Relaxed structures: RuAsSe

Films of RuAsSe with (001) faces were cut to different thicknesses. Each has the bulk's composition, and bare surfaces. Indices refer to the conventional cell of the ordered crystal (P21/c). The in-plane lattice was held at the bulk's, and all atoms relaxed.

The (001) surface of RuAsSe (P21/c), 5.7 Å film, relaxed in r2SCAN:
12
Lattice="6.1038 0 0 0 6.0884 0 0 0 17.3023" pbc="T T F"
Se 4.892 5.394 6.739
As 1.95 3.955 6.797
Ru 4.043 3.164 7.529
Ru 1.025 6.022 7.464
Se 0.239 2.297 7.556
As 3.24 0.907 7.707
As 0.475 5.182 9.596
Se 3.476 3.791 9.746
Ru 2.69 0.066 9.839
Ru 5.776 2.924 9.773
As 1.765 2.134 10.505
Se 4.927 0.694 10.563

The (001) surface of RuAsSe (P21/c), 5.7 Å film, relaxed in PBEsol:
12
Lattice="6.0618 0 0 0 6.0479 0 0 0 17.3023" pbc="T T F"
As 1.95 3.943 6.841
Se 4.876 5.343 6.757
Ru 4.036 3.152 7.536
Ru 1.017 5.987 7.473
Se 0.237 2.267 7.557
As 3.224 0.917 7.697
As 0.466 5.131 9.605
Se 3.453 3.781 9.746
Ru 2.673 0.061 9.829
Ru 5.716 2.896 9.766
Se 4.875 0.704 10.545
As 1.739 2.105 10.462

The (001) surface of RuAsSe (P21/c), 8.5 Å film, relaxed in r2SCAN:
18
Lattice="6.1038 0 0 0 6.0884 0 0 0 20.1322" pbc="T T F"
As 2.095 3.909 6.832
Se 5.053 5.339 6.771
Ru 4.214 3.104 7.51
Ru 1.202 5.999 7.521
Se 0.395 2.249 7.571
As 3.409 0.842 7.748
Se 3.575 3.812 9.625
As 0.592 5.2 9.599
Ru 2.791 0.01 10.01
Ru 5.834 3.054 10.122
Se 5.049 0.768 10.507
As 1.929 2.156 10.534
As 5.216 3.886 12.384
Ru 4.411 0.059 12.623
Ru 1.319 2.955 12.611
Se 2.126 5.293 12.561
As 0.426 0.865 13.3
Se 3.571 2.294 13.361

The (001) surface of RuAsSe (P21/c), 8.5 Å film, relaxed in PBEsol:
18
Lattice="6.0618 0 0 0 6.0479 0 0 0 20.1322" pbc="T T F"
Se 5.082 5.288 6.821
As 2.147 3.9 6.858
Ru 1.247 5.974 7.544
Se 0.452 2.233 7.64
Ru 4.26 3.087 7.568
As 3.438 0.85 7.771
Se 3.542 3.791 9.649
As 0.593 5.145 9.588
Ru 5.788 3.016 10.078
Ru 2.778 6.04 10.054
Se 5.023 0.767 10.483
As 1.91 2.121 10.544
As 5.127 3.874 12.361
Se 2.051 5.257 12.492
Ru 4.305 0.063 12.564
Ru 1.257 2.95 12.588
As 0.356 0.876 13.274
Se 3.483 2.264 13.311

The (001) surface of RuAsSe (P21/c), 11.3 Å film, relaxed in r2SCAN:
24
Lattice="6.1038 0 0 0 6.0884 0 0 0 22.9621" pbc="T T F"
As 2.102 3.973 6.788
Se 5.027 5.418 6.758
Ru 1.21 6.072 7.466
Se 0.393 2.326 7.555
Ru 4.19 3.162 7.552
As 3.393 0.916 7.721
As 0.626 5.22 9.514
Se 3.527 3.816 9.688
Ru 5.805 3.053 9.888
Ru 2.79 0.011 10.222
Se 5.105 0.785 10.476
As 1.871 2.237 10.728
As 5.559 3.851 12.234
Se 2.325 5.303 12.486
Ru 4.64 6.077 12.74
Ru 1.625 3.035 13.074
Se 3.903 2.273 13.274
As 0.701 0.868 13.448
As 4.037 5.173 15.241
Ru 3.24 2.926 15.41
Se 0.933 3.763 15.407
Ru 0.117 0.016 15.496
Se 2.404 0.671 16.204
As 5.329 2.116 16.174

The (001) surface of RuAsSe (P21/c), 11.3 Å film, relaxed in PBEsol:
24
Lattice="6.0618 0 0 0 6.0479 0 0 0 22.9621" pbc="T T F"
As 2.155 3.967 6.843
Se 5.068 5.368 6.82
Ru 1.259 6.044 7.52
Se 0.451 2.305 7.603
Ru 4.237 3.148 7.589
As 3.43 0.923 7.764
As 0.643 5.171 9.544
Se 3.525 3.803 9.706
Ru 5.784 3.024 9.904
Ru 2.8 0.013 10.235
Se 5.09 0.786 10.488
As 1.876 2.212 10.734
As 5.503 3.836 12.229
Se 2.289 5.262 12.474
Ru 4.579 6.035 12.727
Ru 1.595 3.024 13.058
Se 3.854 2.244 13.256
As 0.674 0.877 13.418
As 3.949 5.125 15.198
Ru 0.058 0.003 15.442
Ru 3.142 2.9 15.373
Se 0.866 3.742 15.359
Se 2.311 0.68 16.142
As 5.224 2.081 16.12

The (001) surface of RuAsSe (P21/c), 14.1 Å film, relaxed in r2SCAN:
30
Lattice="6.1038 0 0 0 6.0884 0 0 0 25.792" pbc="T T F"
As 2.115 3.953 6.776
Se 5.039 5.39 6.757
Se 0.405 2.302 7.538
Ru 4.198 3.139 7.548
Ru 1.227 6.05 7.454
As 3.405 0.894 7.704
As 0.638 5.191 9.498
Se 3.533 3.774 9.692
Ru 5.822 3.024 9.877
Ru 2.793 6.062 10.239
Se 5.111 0.759 10.426
As 1.866 2.193 10.758
As 5.579 3.806 12.205
Se 2.296 5.277 12.491
Ru 4.573 6.046 12.649
Ru 1.663 3.002 13.143
Se 3.94 2.233 13.301
As 0.656 0.762 13.587
As 4.37 5.238 15.034
Se 1.125 3.803 15.366
Ru 3.443 3.018 15.553
Ru 0.414 6.069 15.915
Se 2.703 0.73 16.1
As 5.598 2.147 16.294
As 2.831 3.938 18.088
Ru 2.038 0.095 18.244
Ru 5.009 3.006 18.338
Se 5.831 5.346 18.254
As 4.121 0.908 19.016
Se 1.197 2.346 19.035

The (001) surface of RuAsSe (P21/c), 14.1 Å film, relaxed in PBEsol:
30
Lattice="6.0618 0 0 0 6.0479 0 0 0 25.792" pbc="T T F"
As 2.168 3.944 6.84
Se 5.078 5.341 6.824
Ru 1.275 6.021 7.514
Se 0.463 2.28 7.597
Ru 4.243 3.123 7.596
As 3.442 0.899 7.761
As 0.659 5.141 9.535
Se 3.535 3.759 9.722
Ru 5.805 2.995 9.903
Ru 2.802 6.02 10.258
Se 5.1 0.757 10.443
As 1.873 2.166 10.784
As 5.55 3.791 12.211
Se 2.278 5.232 12.494
Ru 4.538 6.006 12.642
Ru 1.655 2.982 13.15
Se 3.915 2.208 13.298
As 0.643 0.767 13.581
As 4.32 5.19 15.009
Se 1.093 3.781 15.349
Ru 3.391 2.996 15.534
Ru 0.387 6.019 15.889
Se 2.658 0.735 16.07
As 5.534 2.117 16.257
As 2.751 3.923 18.031
Ru 1.949 0.1 18.196
Se 5.73 5.304 18.195
Ru 4.918 2.997 18.278
As 4.025 0.92 18.952
Se 1.115 2.317 18.968
